Relaxed structures: AgIn2

In AgIn2, one In atom in 16 was replaced by Li, Co or Au. All runs used one cell of 24 atoms, in which the atoms and the lattice relaxed.

AgIn2 (I4/mcm), relaxed in r2SCAN+rVV10 (doubtful: the k-mesh, or the interpolation on it, may be too coarse):
{"group": "I4/mcm", "cell": {"a": 6.792, "c": 5.719}, "sites": [["Ag", "4a", 0, 0, 0.25], ["In", "8h", 0.1561, 0.3439, 0.5]]}

AgIn2 (I4/mcm), relaxed in HSEsol (doubtful: the k-mesh, or the interpolation on it, may be too coarse):
{"group": "I4/mcm", "cell": {"a": 6.76, "c": 5.71}, "sites": [["Ag", "4a", 0, 0, 0.25], ["In", "8h", 0.1565, 0.3435, 0.5]]}

AgIn2 (I4/mcm), relaxed in HSE06 (doubtful: the k-mesh, or the interpolation on it, may be too coarse):
{"group": "I4/mcm", "cell": {"a": 6.859, "c": 5.82}, "sites": [["Ag", "4a", 0, 0, 0.25], ["In", "8h", 0.1568, 0.3432, 0.5]]}

Li substituting for In in AgIn2 (I4/mcm), 1 in 16, relaxed in r2SCAN (doubtful: the k-mesh, or the interpolation on it, may be too coarse):
{"group": "Imm2", "cell": {"a": 9.796, "b": 11.342, "c": 9.593}, "sites": [["Ag", "8e", 0.2443, 0.1249, 0.7448], ["Ag", "8e", 0.2499, 0.1255, 0.2566], ["In", "2a", 0, 0, 0.3333], ["In", "2a", 0, 0, 0.6419], ["In", "2b", 0, 0.5, 0.6607], ["In", "4c", 0.1534, 0.5, 0.0047], ["In", "4c", 0.1568, 0, 0.9983], ["In", "4d", 0, 0.2479, 0.851], ["In", "4d", 0, 0.2544, 0.1662], ["In", "8e", 0.1522, 0.2634, 0.4985], ["Li", "2b", 0, 0.5, 0.324]]}

Li substituting for In in AgIn2 (I4/mcm), 1 in 16, relaxed in PBEsol (doubtful: the k-mesh, or the interpolation on it, may be too coarse):
{"group": "Imm2", "cell": {"a": 9.669, "b": 11.22, "c": 9.535}, "sites": [["Ag", "8e", 0.2463, 0.1248, 0.747], ["Ag", "8e", 0.25, 0.3747, 0.7548], ["In", "2a", 0, 0, 0.3378], ["In", "2a", 0, 0, 0.6473], ["In", "2b", 0, 0.5, 0.6538], ["In", "4c", 0.1544, 0.5, 0.0039], ["In", "4c", 0.1575, 0, 0.9989], ["In", "4d", 0, 0.2492, 0.8495], ["In", "4d", 0, 0.2544, 0.1638], ["In", "8e", 0.1531, 0.2594, 0.499], ["Li", "2b", 0, 0.5, 0.3259]]}

Li substituting for In in AgIn2 (I4/mcm), 1 in 16, relaxed in r2SCAN+rVV10 (doubtful: the k-mesh, or the interpolation on it, may be too coarse):
{"group": "Imm2", "cell": {"a": 9.741, "b": 11.223, "c": 9.547}, "sites": [["Ag", "8e", 0.2443, 0.1249, 0.7451], ["Ag", "8e", 0.2498, 0.3746, 0.7564], ["In", "2a", 0, 0, 0.3341], ["In", "2a", 0, 0, 0.6423], ["In", "2b", 0, 0.5, 0.6571], ["In", "4c", 0.1533, 0.5, 0.0047], ["In", "4c", 0.1565, 0, 0.9988], ["In", "4d", 0, 0.2484, 0.851], ["In", "4d", 0, 0.2546, 0.1661], ["In", "8e", 0.152, 0.2628, 0.4984], ["Li", "2b", 0, 0.5, 0.3258]]}

Li substituting for In in AgIn2 (I4/mcm), 1 in 16, relaxed in HSE06 (doubtful: the k-mesh, or the interpolation on it, may be too coarse):
{"group": "Imm2", "cell": {"a": 9.802, "b": 11.422, "c": 9.662}, "sites": [["Ag", "8e", 0.2465, 0.1247, 0.7466], ["Ag", "8e", 0.2498, 0.1255, 0.2555], ["In", "2a", 0, 0, 0.3361], ["In", "2a", 0, 0, 0.6449], ["In", "2b", 0, 0.5, 0.6574], ["In", "4c", 0.1543, 0.5, 0.0043], ["In", "4c", 0.1579, 0, 0.9987], ["In", "4d", 0, 0.2488, 0.8495], ["In", "4d", 0, 0.253, 0.1633], ["In", "8e", 0.1529, 0.2604, 0.4992], ["Li", "2b", 0, 0.5, 0.3245]]}

Co substituting for In in AgIn2 (I4/mcm), 1 in 16, relaxed in r2SCAN:
{"group": "Imm2", "cell": {"a": 9.843, "b": 11.239, "c": 9.672}, "sites": [["Ag", "8e", 0.2408, 0.1267, 0.2671], ["Ag", "8e", 0.2469, 0.3773, 0.266], ["Co", "2b", 0, 0.5, 0.2011], ["In", "2a", 0, 0, 0.3677], ["In", "2a", 0, 0, 0.6775], ["In", "2b", 0, 0.5, 0.4639], ["In", "4c", 0.1523, 0, 0.0189], ["In", "4c", 0.1595, 0.5, 0.9986], ["In", "4d", 0, 0.2503, 0.8505], ["In", "4d", 0, 0.2664, 0.1682], ["In", "8e", 0.1532, 0.255, 0.5212]]}

Co substituting for In in AgIn2 (I4/mcm), 1 in 16, relaxed in PBEsol:
{"group": "Imm2", "cell": {"a": 9.737, "b": 11.19, "c": 9.444}, "sites": [["Ag", "8e", 0.2433, 0.3752, 0.7587], ["Ag", "8e", 0.248, 0.377, 0.267], ["Co", "2b", 0, 0.5, 0.2206], ["In", "2a", 0, 0, 0.3472], ["In", "2a", 0, 0, 0.6686], ["In", "2b", 0, 0.5, 0.4973], ["In", "4c", 0.1523, 0, 0.0157], ["In", "4c", 0.1569, 0.5, 0.0041], ["In", "4d", 0, 0.2478, 0.8571], ["In", "4d", 0, 0.2647, 0.1786], ["In", "8e", 0.1538, 0.2441, 0.5131]]}

Co substituting for In in AgIn2 (I4/mcm), 1 in 16, relaxed in r2SCAN+rVV10:
{"group": "Imm2", "cell": {"a": 9.767, "b": 11.237, "c": 9.457}, "sites": [["Ag", "8e", 0.24, 0.3753, 0.7587], ["Ag", "8e", 0.2498, 0.377, 0.2658], ["Co", "2b", 0, 0.5, 0.2219], ["In", "2a", 0, 0, 0.342], ["In", "2a", 0, 0, 0.6637], ["In", "2b", 0, 0.5, 0.499], ["In", "4c", 0.153, 0, 0.0162], ["In", "4c", 0.1562, 0.5, 0.005], ["In", "4d", 0, 0.2439, 0.8614], ["In", "4d", 0, 0.2657, 0.1814], ["In", "8e", 0.1531, 0.2445, 0.5119]]}

Co substituting for In in AgIn2 (I4/mcm), 1 in 16, relaxed in HSE06:
{"group": "Imm2", "cell": {"a": 9.874, "b": 11.382, "c": 9.565}, "sites": [["Ag", "8e", 0.2371, 0.3756, 0.7582], ["Ag", "8e", 0.2492, 0.3771, 0.2665], ["Co", "2b", 0, 0.5, 0.2183], ["In", "2a", 0, 0, 0.3416], ["In", "2a", 0, 0, 0.6645], ["In", "2b", 0, 0.5, 0.4923], ["In", "4c", 0.1523, 0, 0.0175], ["In", "4c", 0.1556, 0.5, 0.0061], ["In", "4d", 0, 0.2425, 0.8629], ["In", "4d", 0, 0.2681, 0.1826], ["In", "8e", 0.1537, 0.2422, 0.5116]]}

Au substituting for In in AgIn2 (I4/mcm), 1 in 16, relaxed in r2SCAN (doubtful: the k-mesh, or the interpolation on it, may be too coarse):
{"group": "Imm2", "cell": {"a": 9.749, "b": 11.549, "c": 9.497}, "sites": [["Ag", "8e", 0.2351, 0.3762, 0.7515], ["Ag", "8e", 0.2381, 0.1255, 0.7574], ["Au", "2b", 0, 0.5, 0.2683], ["In", "2a", 0, 0, 0.3283], ["In", "2a", 0, 0, 0.6442], ["In", "2b", 0, 0.5, 0.5744], ["In", "4c", 0.1552, 0, 0.0072], ["In", "4c", 0.1595, 0.5, 0.0046], ["In", "4d", 0, 0.248, 0.8711], ["In", "4d", 0, 0.2554, 0.1879], ["In", "8e", 0.1552, 0.2474, 0.502]]}

Au substituting for In in AgIn2 (I4/mcm), 1 in 16, relaxed in PBEsol (doubtful: the k-mesh, or the interpolation on it, may be too coarse):
{"group": "Imm2", "cell": {"a": 9.64, "b": 11.261, "c": 9.509}, "sites": [["Ag", "8e", 0.2432, 0.1252, 0.7538], ["Ag", "8e", 0.2445, 0.3758, 0.7514], ["Au", "2b", 0, 0.5, 0.3059], ["In", "2a", 0, 0, 0.3375], ["In", "2a", 0, 0, 0.6508], ["In", "2b", 0, 0.5, 0.6126], ["In", "4c", 0.1552, 0.5, 0.005], ["In", "4c", 0.1555, 0, 0.0026], ["In", "4d", 0, 0.2518, 0.8561], ["In", "4d", 0, 0.2572, 0.1719], ["In", "8e", 0.1542, 0.2514, 0.5003]]}

Au substituting for In in AgIn2 (I4/mcm), 1 in 16, relaxed in r2SCAN+rVV10 (doubtful: the k-mesh, or the interpolation on it, may be too coarse):
{"group": "Imm2", "cell": {"a": 9.671, "b": 11.43, "c": 9.455}, "sites": [["Ag", "8e", 0.2366, 0.3763, 0.7515], ["Ag", "8e", 0.2389, 0.1256, 0.7563], ["Au", "2b", 0, 0.5, 0.2761], ["In", "2a", 0, 0, 0.3298], ["In", "2a", 0, 0, 0.6452], ["In", "2b", 0, 0.5, 0.5835], ["In", "4c", 0.1553, 0, 0.006], ["In", "4c", 0.1579, 0.5, 0.0051], ["In", "4d", 0, 0.2488, 0.8687], ["In", "4d", 0, 0.255, 0.1846], ["In", "8e", 0.155, 0.2483, 0.5013]]}

Au substituting for In in AgIn2 (I4/mcm), 1 in 16, relaxed in HSEsol (doubtful: the k-mesh, or the interpolation on it, may be too coarse):
{"group": "Imm2", "cell": {"a": 9.655, "b": 11.361, "c": 9.422}, "sites": [["Ag", "8e", 0.2402, 0.3764, 0.7521], ["Ag", "8e", 0.2415, 0.1258, 0.7562], ["Au", "2b", 0, 0.5, 0.2788], ["In", "2a", 0, 0, 0.3352], ["In", "2a", 0, 0, 0.651], ["In", "2b", 0, 0.5, 0.5887], ["In", "4c", 0.1551, 0, 0.0053], ["In", "4c", 0.1574, 0.5, 0.0052], ["In", "4d", 0, 0.2488, 0.8627], ["In", "4d", 0, 0.2551, 0.1797], ["In", "8e", 0.1548, 0.2489, 0.5018]]}

Au substituting for In in AgIn2 (I4/mcm), 1 in 16, relaxed in HSE06 (doubtful: the k-mesh, or the interpolation on it, may be too coarse):
{"group": "Imm2", "cell": {"a": 9.81, "b": 11.571, "c": 9.556}, "sites": [["Ag", "8e", 0.2382, 0.3763, 0.7515], ["Ag", "8e", 0.2415, 0.1256, 0.7579], ["Au", "2b", 0, 0.5, 0.2711], ["In", "2a", 0, 0, 0.3352], ["In", "2a", 0, 0, 0.6515], ["In", "2b", 0, 0.5, 0.5776], ["In", "4c", 0.1543, 0, 0.0067], ["In", "4c", 0.1583, 0.5, 0.0045], ["In", "4d", 0, 0.2483, 0.8651], ["In", "4d", 0, 0.2551, 0.1821], ["In", "8e", 0.1548, 0.2468, 0.5025]]}
